Relaxed structures: NiCo6Ag

Hydrostatic pressure was applied to NiCo6Ag. The atoms and the lattice relaxed at each pressure.

NiCo6Ag (P4/mmm), spin-polarized, relaxed in r2SCAN:
{"group": "P4/mmm", "cell": {"a": 3.623, "c": 7.105}, "sites": [["Ag", "1d", 0.5, 0.5, 0.5], ["Co", "1b", 0, 0, 0.5], ["Co", "1c", 0.5, 0.5, 0], ["Co", "4i", 0, 0.5, 0.2339], ["Ni", "1a", 0, 0, 0]]}

NiCo6Ag (P4/mmm), at 3 GPa, spin-polarized, relaxed in r2SCAN:
{"group": "P4/mmm", "cell": {"a": 3.6, "c": 7.084}, "sites": [["Ag", "1d", 0.5, 0.5, 0.5], ["Co", "1b", 0, 0, 0.5], ["Co", "1c", 0.5, 0.5, 0], ["Co", "4i", 0, 0.5, 0.2343], ["Ni", "1a", 0, 0, 0]]}

NiCo6Ag (P4/mmm), at 3 GPa, spin-polarized, relaxed in PBEsol:
{"group": "P4/mmm", "cell": {"a": 3.546, "c": 7.031}, "sites": [["Ag", "1d", 0.5, 0.5, 0.5], ["Co", "1b", 0, 0, 0.5], ["Co", "1c", 0.5, 0.5, 0], ["Co", "4i", 0, 0.5, 0.2363], ["Ni", "1a", 0, 0, 0]]}

NiCo6Ag (P4/mmm), at 6 GPa, spin-polarized, relaxed in r2SCAN:
{"group": "P4/mmm", "cell": {"a": 3.571, "c": 7.083}, "sites": [["Ag", "1d", 0.5, 0.5, 0.5], ["Co", "1b", 0, 0, 0.5], ["Co", "1c", 0.5, 0.5, 0], ["Co", "4i", 0, 0.5, 0.235], ["Ni", "1a", 0, 0, 0]]}

NiCo6Ag (P4/mmm), at 6 GPa, spin-polarized, relaxed in PBEsol:
{"group": "P4/mmm", "cell": {"a": 3.531, "c": 7.001}, "sites": [["Ag", "1d", 0.5, 0.5, 0.5], ["Co", "1b", 0, 0, 0.5], ["Co", "1c", 0.5, 0.5, 0], ["Co", "4i", 0, 0.5, 0.2365], ["Ni", "1a", 0, 0, 0]]}

NiCo6Ag (P4/mmm), at 9 GPa, spin-polarized, relaxed in r2SCAN:
{"group": "P4/mmm", "cell": {"a": 3.55, "c": 7.065}, "sites": [["Ag", "1d", 0.5, 0.5, 0.5], ["Co", "1b", 0, 0, 0.5], ["Co", "1c", 0.5, 0.5, 0], ["Co", "4i", 0, 0.5, 0.2355], ["Ni", "1a", 0, 0, 0]]}

NiCo6Ag (P4/mmm), at 9 GPa, spin-polarized, relaxed in PBEsol:
{"group": "P4/mmm", "cell": {"a": 3.517, "c": 6.971}, "sites": [["Ag", "1d", 0.5, 0.5, 0.5], ["Co", "1b", 0, 0, 0.5], ["Co", "1c", 0.5, 0.5, 0], ["Co", "4i", 0, 0.5, 0.2366], ["Ni", "1a", 0, 0, 0]]}

NiCo6Ag (P4/mmm), at 9 GPa, spin-polarized, relaxed in HSE06:
{"group": "P4/mmm", "cell": {"a": 3.631, "c": 7.205}, "sites": [["Ag", "1d", 0.5, 0.5, 0.5], ["Co", "1b", 0, 0, 0.5], ["Co", "1c", 0.5, 0.5, 0], ["Co", "4i", 0, 0.5, 0.2328], ["Ni", "1a", 0, 0, 0]]}
